Relaxed structures: Mg2ZrRh

One point defect at a time was put into Mg2ZrRh: Mg vacancy (13-fold site); Mg vacancy (12-fold site). The perfect cell has 32 atoms. Its lattice was held, and the atoms relaxed.

Mg2ZrRh (P4mm), relaxed in r2SCAN (VASP):
{"group": "P4mm", "cell": {"a": 3.25, "c": 7.373}, "sites": [["Mg", "1a", 0, 0, 0.0056], ["Mg", "1b", 0.5, 0.5, 0.7274], ["Rh", "1b", 0.5, 0.5, 0.2258], ["Zr", "1a", 0, 0, 0.4239]]}

Mg2ZrRh (P4mm), relaxed in PBEsol (VASP):
{"group": "P4mm", "cell": {"a": 3.238, "c": 7.339}, "sites": [["Mg", "1a", 0, 0, 0.0063], ["Mg", "1b", 0.5, 0.5, 0.7235], ["Rh", "1b", 0.5, 0.5, 0.2292], ["Zr", "1a", 0, 0, 0.4239]]}

A neutral Mg vacancy (13-fold site) in Mg2ZrRh (P4mm), 32-atom cell, relaxed in r2SCAN (VASP):
{"group": "I4mm", "cell": {"a": 9.194, "c": 14.746}, "sites": [["Mg", "2a", 0, 0, 0.4977], ["Mg", "4b", 0, 0.5, 0.499], ["Mg", "8c", 0.2495, 0.2495, 0.9959], ["Mg", "8d", 0, 0.2428, 0.1321], ["Mg", "8d", 0, 0.247, 0.6382], ["Rh", "8d", 0, 0.248, 0.3885], ["Rh", "8d", 0, 0.2617, 0.8843], ["Zr", "2a", 0, 0, 0.2913], ["Zr", "2a", 0, 0, 0.807], ["Zr", "4b", 0, 0.5, 0.286], ["Zr", "8c", 0.2477, 0.2477, 0.2881]]}

A neutral Mg vacancy (13-fold site) in Mg2ZrRh (P4mm), 32-atom cell, relaxed in PBEsol (VASP):
{"group": "I4mm", "cell": {"a": 9.159, "c": 14.678}, "sites": [["Mg", "2a", 0, 0, 0.4975], ["Mg", "4b", 0, 0.5, 0.4986], ["Mg", "8c", 0.2486, 0.2486, 0.9956], ["Mg", "8d", 0, 0.243, 0.1342], ["Mg", "8d", 0, 0.2469, 0.6401], ["Rh", "8d", 0, 0.2483, 0.3868], ["Rh", "8d", 0, 0.2615, 0.8828], ["Zr", "2a", 0, 0, 0.2915], ["Zr", "2a", 0, 0, 0.8057], ["Zr", "4b", 0, 0.5, 0.2858], ["Zr", "8c", 0.2481, 0.2481, 0.2881]]}

A neutral Mg vacancy (12-fold site) in Mg2ZrRh (P4mm), 32-atom cell, relaxed in r2SCAN (VASP):
{"group": "I4mm", "cell": {"a": 9.194, "c": 14.746}, "sites": [["Mg", "2a", 0, 0, 0.6408], ["Mg", "4b", 0, 0.5, 0.1335], ["Mg", "8c", 0.2459, 0.2459, 0.6354], ["Mg", "8d", 0, 0.2419, 0.9986], ["Mg", "8d", 0, 0.2481, 0.4971], ["Rh", "2a", 0, 0, 0.3824], ["Rh", "2a", 0, 0, 0.8734], ["Rh", "4b", 0, 0.5, 0.3889], ["Rh", "8c", 0.2497, 0.2497, 0.3899], ["Zr", "8d", 0, 0.2511, 0.2888], ["Zr", "8d", 0, 0.2547, 0.7879]]}

A neutral Mg vacancy (12-fold site) in Mg2ZrRh (P4mm), 32-atom cell, relaxed in PBEsol (VASP):
{"group": "I4mm", "cell": {"a": 9.159, "c": 14.678}, "sites": [["Mg", "2a", 0, 0, 0.6421], ["Mg", "4b", 0, 0.5, 0.1359], ["Mg", "8c", 0.2467, 0.2467, 0.6374], ["Mg", "8d", 0, 0.242, 0.9981], ["Mg", "8d", 0, 0.2489, 0.497], ["Rh", "2a", 0, 0, 0.3832], ["Rh", "2a", 0, 0, 0.8729], ["Rh", "4b", 0, 0.5, 0.3869], ["Rh", "8c", 0.25, 0.25, 0.8878], ["Zr", "8d", 0, 0.2502, 0.2889], ["Zr", "8d", 0, 0.2549, 0.7878]]}
